Relaxed structures: Bi

In pure Bi, every Bi atom was replaced by In, Sn or Sb. Each began in the structure of Bi, and the atoms and the lattice relaxed within its symmetry.

In (Pm-3m), unstable to distortion according to a learned potential, relaxed in PBEsol+D3(BJ) (GPAW):
{"group": "Pm-3m", "cell": {"a": 2.95}, "sites": [["In", "1b", 0.5, 0.5, 0.5]]}
